Relaxed structures: CdSn2ZnO4

Hydrostatic pressure was applied to CdSn2ZnO4. The atoms and the lattice relaxed at each pressure.

CdSn2ZnO4 (Pmm2), unstable to distortion according to a learned potential, relaxed in PBE+D3(BJ) (VASP):
{"group": "Pmm2", "cell": {"a": 5.541, "b": 5.578, "c": 4.396}, "sites": [["Cd", "1d", 0.5, 0.5, 0.2157], ["O", "4i", 0.2429, 0.2447, 0.9821], ["Sn", "1a", 0, 0, 0.2329], ["Sn", "1b", 0, 0.5, 0.7449], ["Zn", "1c", 0.5, 0, 0.8781]]}

CdSn2ZnO4 (Pmm2), at 3 GPa, relaxed in r2SCAN+D3(BJ) (VASP):
{"group": "Pmm2", "cell": {"a": 5.394, "b": 5.46, "c": 4.168}, "sites": [["Cd", "1d", 0.5, 0.5, 0.2491], ["O", "4i", 0.2444, 0.2461, 0.9796], ["Sn", "1a", 0, 0, 0.2366], ["Sn", "1b", 0, 0.5, 0.7379], ["Zn", "1c", 0.5, 0, 0.8579]]}

CdSn2ZnO4 (Pmm2), at 3 GPa, relaxed in PBE+D3(BJ) (VASP):
{"group": "Pmm2", "cell": {"a": 5.475, "b": 5.524, "c": 4.077}, "sites": [["Cd", "1d", 0.5, 0.5, 0.2525], ["O", "4i", 0.2455, 0.2459, 0.9797], ["Sn", "1a", 0, 0, 0.2453], ["Sn", "1b", 0, 0.5, 0.7299], ["Zn", "1c", 0.5, 0, 0.8535]]}

CdSn2ZnO4 (Pmm2), at 6 GPa, relaxed in r2SCAN+D3(BJ) (VASP):
{"group": "Pmm2", "cell": {"a": 5.364, "b": 5.429, "c": 3.985}, "sites": [["Cd", "1d", 0.5, 0.5, 0.269], ["O", "4i", 0.2463, 0.2466, 0.9784], ["Sn", "1a", 0, 0, 0.2441], ["Sn", "1b", 0, 0.5, 0.7295], ["Zn", "1c", 0.5, 0, 0.8436]]}

CdSn2ZnO4 (Pmm2), at 6 GPa, relaxed in PBE+D3(BJ) (VASP):
{"group": "Pmm2", "cell": {"a": 5.446, "b": 5.491, "c": 3.885}, "sites": [["Cd", "1d", 0.5, 0.5, 0.2748], ["O", "4i", 0.2478, 0.2464, 0.9784], ["Sn", "1a", 0, 0, 0.2534], ["Sn", "1b", 0, 0.5, 0.7212], ["Zn", "1c", 0.5, 0, 0.8369]]}

CdSn2ZnO4 (Pmm2), at 9 GPa, relaxed in r2SCAN+D3(BJ) (VASP):
{"group": "Pmm2", "cell": {"a": 5.345, "b": 5.405, "c": 3.849}, "sites": [["Cd", "1d", 0.5, 0.5, 0.285], ["O", "4i", 0.2482, 0.2469, 0.9777], ["Sn", "1a", 0, 0, 0.2497], ["Sn", "1b", 0, 0.5, 0.7238], ["Zn", "1c", 0.5, 0, 0.8305]]}

CdSn2ZnO4 (Pmm2), at 9 GPa, relaxed in PBE+D3(BJ) (VASP):
{"group": "Pmm2", "cell": {"a": 5.437, "b": 5.47, "c": 3.73}, "sites": [["Cd", "1d", 0.5, 0.5, 0.2936], ["O", "4i", 0.2502, 0.2468, 0.9773], ["Sn", "1a", 0, 0, 0.2595], ["Sn", "1b", 0, 0.5, 0.7146], ["Zn", "1c", 0.5, 0, 0.823]]}
